Relaxed structures: Sn2SbCl

In Sn2SbCl, one Sb atom in 7 was replaced by Te or Bi. All runs used one cell of 28 atoms, in which the atoms and the lattice relaxed.

Sn2SbCl (R-3m), relaxed in PBEsol (VASP):
{"group": "R-3m", "cell": {"a": 4.424, "c": 20.454}, "sites": [["Cl", "3a", 0, 0, 0], ["Sb", "3b", 0, 0, 0.5], ["Sn", "6c", 0, 0, 0.2467]]}

Te substituting for Sb in Sn2SbCl (R-3m), 1 in 7, relaxed in PBEsol (VASP):
{"group": "R-3", "cell": {"a": 11.732, "c": 20.473}, "sites": [["Cl", "3b", 0, 0, 0.5], ["Cl", "18f", 0.0426, 0.7996, 0.1684], ["Sb", "18f", 0.0501, 0.8107, 0.6695], ["Sn", "6c", 0, 0, 0.2515], ["Sn", "18f", 0.0446, 0.8004, 0.9173], ["Sn", "18f", 0.0474, 0.8127, 0.4112], ["Te", "3a", 0, 0, 0]]}

Bi substituting for Sb in Sn2SbCl (R-3m), 1 in 7, relaxed in PBEsol (VASP):
{"group": "R-3", "cell": {"a": 11.739, "c": 20.421}, "sites": [["Bi", "3a", 0, 0, 0], ["Cl", "3b", 0, 0, 0.5], ["Cl", "18f", 0.0505, 0.8119, 0.1671], ["Sb", "18f", 0.0467, 0.8087, 0.6666], ["Sn", "6c", 0, 0, 0.2541], ["Sn", "18f", 0.0464, 0.8094, 0.4132], ["Sn", "18f", 0.0489, 0.8061, 0.9185]]}
